Relaxed structures: Ti4Co7Ge6

The amount of Sb in Ti4Co7Ge6 was varied, by putting it in place of one Ge atom in cells of 34 and 17 atoms. In each cell the atoms and the lattice relaxed.

Ti4Co7Ge6 (Im-3m), relaxed in r2SCAN+SOC:
{"group": "Im-3m", "cell": {"a": 7.591}, "sites": [["Co", "2a", 0, 0, 0], ["Co", "12d", 0, 0.25, 0.5], ["Ge", "12e", 0, 0, 0.3136], ["Ti", "8c", 0.25, 0.25, 0.25]]}

Ti4Co7Ge6 (Im-3m), relaxed in HSE12s:
{"group": "Im-3m", "cell": {"a": 7.528}, "sites": [["Co", "2a", 0, 0, 0], ["Co", "12d", 0, 0.25, 0.5], ["Ge", "12e", 0, 0, 0.3142], ["Ti", "8c", 0.25, 0.25, 0.25]]}

Sb substituting for Ge in Ti4Co7Ge6 (Im-3m), 8.33% Sb, relaxed in r2SCAN:
{"group": "P4mm", "cell": {"a": 7.626, "c": 7.649}, "sites": [["Co", "1a", 0, 0, 0.9796], ["Co", "1b", 0.5, 0.5, 0.4897], ["Co", "2c", 0, 0.5, 0.2512], ["Co", "2c", 0, 0.5, 0.7516], ["Co", "4e", 0, 0.2543, 0.5032], ["Co", "4f", 0.2497, 0.5, 0.9955], ["Ge", "1a", 0, 0, 0.6795], ["Ge", "1b", 0.5, 0.5, 0.1764], ["Ge", "1b", 0.5, 0.5, 0.8073], ["Ge", "4e", 0, 0.3147, 0.0028], ["Ge", "4f", 0.1865, 0.5, 0.505], ["Sb", "1a", 0, 0, 0.3005], ["Ti", "4d", 0.2456, 0.2456, 0.7546], ["Ti", "4d", 0.2631, 0.2631, 0.2543]]}

Sb substituting for Ge in Ti4Co7Ge6 (Im-3m), 8.33% Sb, relaxed in PBEsol:
{"group": "P4mm", "cell": {"a": 7.593, "c": 7.619}, "sites": [["Co", "1a", 0, 0, 0.9792], ["Co", "1b", 0.5, 0.5, 0.4891], ["Co", "2c", 0, 0.5, 0.2514], ["Co", "2c", 0, 0.5, 0.7518], ["Co", "4e", 0, 0.2542, 0.5028], ["Co", "4f", 0.2497, 0.5, 0.9954], ["Ge", "1a", 0, 0, 0.6796], ["Ge", "1b", 0.5, 0.5, 0.177], ["Ge", "1b", 0.5, 0.5, 0.8057], ["Ge", "4e", 0, 0.3136, 0.0032], ["Ge", "4f", 0.1876, 0.5, 0.5053], ["Sb", "1a", 0, 0, 0.2993], ["Ti", "4d", 0.2454, 0.2454, 0.7547], ["Ti", "4d", 0.2631, 0.2631, 0.2545]]}

Sb substituting for Ge in Ti4Co7Ge6 (Im-3m), 8.33% Sb, relaxed in r2SCAN+SOC:
{"group": "P4mm", "cell": {"a": 7.627, "c": 7.649}, "sites": [["Co", "1a", 0, 0, 0.9796], ["Co", "1b", 0.5, 0.5, 0.4897], ["Co", "2c", 0, 0.5, 0.2511], ["Co", "2c", 0, 0.5, 0.7515], ["Co", "4e", 0, 0.2542, 0.5032], ["Co", "4f", 0.2497, 0.5, 0.9957], ["Ge", "1a", 0, 0, 0.6796], ["Ge", "1b", 0.5, 0.5, 0.1765], ["Ge", "1b", 0.5, 0.5, 0.8074], ["Ge", "4e", 0, 0.3147, 0.0028], ["Ge", "4f", 0.1865, 0.5, 0.5049], ["Sb", "1a", 0, 0, 0.3005], ["Ti", "4d", 0.2457, 0.2457, 0.7545], ["Ti", "4d", 0.2631, 0.2631, 0.2543]]}

Sb substituting for Ge in Ti4Co7Ge6 (Im-3m), 8.33% Sb, relaxed in HSE06:
{"group": "P4mm", "cell": {"a": 7.597, "c": 7.595}, "sites": [["Co", "1a", 0, 0, 0.9799], ["Co", "1b", 0.5, 0.5, 0.4902], ["Co", "2c", 0, 0.5, 0.2524], ["Co", "2c", 0, 0.5, 0.7513], ["Co", "4e", 0, 0.2562, 0.5035], ["Co", "4f", 0.2496, 0.5, 0.9948], ["Ge", "1a", 0, 0, 0.6785], ["Ge", "1b", 0.5, 0.5, 0.177], ["Ge", "1b", 0.5, 0.5, 0.8069], ["Ge", "4e", 0, 0.3153, 0.0033], ["Ge", "4f", 0.1866, 0.5, 0.5052], ["Sb", "1a", 0, 0, 0.3008], ["Ti", "4d", 0.2445, 0.2445, 0.7544], ["Ti", "4d", 0.2632, 0.2632, 0.2535]]}

Sb substituting for Ge in Ti4Co7Ge6 (Im-3m), 8.33% Sb, relaxed in HSE12s:
{"group": "P4mm", "cell": {"a": 7.584, "c": 7.565}, "sites": [["Co", "1a", 0, 0, 0.9792], ["Co", "1b", 0.5, 0.5, 0.4929], ["Co", "2c", 0, 0.5, 0.2526], ["Co", "2c", 0, 0.5, 0.751], ["Co", "4e", 0, 0.2595, 0.5039], ["Co", "4f", 0.248, 0.5, 0.9972], ["Ge", "1a", 0, 0, 0.6779], ["Ge", "1b", 0.5, 0.5, 0.1789], ["Ge", "1b", 0.5, 0.5, 0.81], ["Ge", "4e", 0, 0.3149, 0.0028], ["Ge", "4f", 0.1879, 0.5, 0.5063], ["Sb", "1a", 0, 0, 0.3003], ["Ti", "4d", 0.2402, 0.2402, 0.752], ["Ti", "4d", 0.264, 0.264, 0.2512]]}

Sb substituting for Ge in Ti4Co7Ge6 (Im-3m), 16.7% Sb, relaxed in r2SCAN:
{"group": "I4mm", "cell": {"a": 7.663, "c": 7.701}, "sites": [["Co", "2a", 0, 0, 0.9735], ["Co", "4b", 0, 0.5, 0.252], ["Co", "8d", 0, 0.2547, 0.5004], ["Ge", "2a", 0, 0, 0.6724], ["Ge", "8d", 0, 0.3147, 0.0058], ["Sb", "2a", 0, 0, 0.2967], ["Ti", "8c", 0.2348, 0.2348, 0.7572]]}

Sb substituting for Ge in Ti4Co7Ge6 (Im-3m), 16.7% Sb, relaxed in PBEsol:
{"group": "I4mm", "cell": {"a": 7.625, "c": 7.674}, "sites": [["Co", "2a", 0, 0, 0.9732], ["Co", "4b", 0, 0.5, 0.2523], ["Co", "8d", 0, 0.2545, 0.5], ["Ge", "2a", 0, 0, 0.6726], ["Ge", "8d", 0, 0.3134, 0.0062], ["Sb", "2a", 0, 0, 0.2956], ["Ti", "8c", 0.235, 0.235, 0.7572]]}

Sb substituting for Ge in Ti4Co7Ge6 (Im-3m), 16.7% Sb, relaxed in r2SCAN+SOC:
{"group": "I4mm", "cell": {"a": 7.663, "c": 7.702}, "sites": [["Co", "2a", 0, 0, 0.9735], ["Co", "4b", 0, 0.5, 0.252], ["Co", "8d", 0, 0.2547, 0.5003], ["Ge", "2a", 0, 0, 0.6724], ["Ge", "8d", 0, 0.3147, 0.0058], ["Sb", "2a", 0, 0, 0.2966], ["Ti", "8c", 0.2347, 0.2347, 0.7572]]}

Sb substituting for Ge in Ti4Co7Ge6 (Im-3m), 16.7% Sb, relaxed in HSE06:
{"group": "I4mm", "cell": {"a": 7.644, "c": 7.627}, "sites": [["Co", "2a", 0, 0, 0.9744], ["Co", "4b", 0, 0.5, 0.2524], ["Co", "8d", 0, 0.257, 0.5005], ["Ge", "2a", 0, 0, 0.6723], ["Ge", "8d", 0, 0.3145, 0.0062], ["Sb", "2a", 0, 0, 0.2977], ["Ti", "8c", 0.2341, 0.2341, 0.756]]}

Sb substituting for Ge in Ti4Co7Ge6 (Im-3m), 16.7% Sb, relaxed in HSE12s:
{"group": "I4mm", "cell": {"a": 7.694, "c": 7.524}, "sites": [["Co", "2a", 0, 0, 0.9788], ["Co", "4b", 0, 0.5, 0.2506], ["Co", "8d", 0, 0.2634, 0.5021], ["Ge", "2a", 0, 0, 0.6736], ["Ge", "8d", 0, 0.311, 0.0058], ["Sb", "2a", 0, 0, 0.3023], ["Ti", "8c", 0.2315, 0.2315, 0.7531]]}
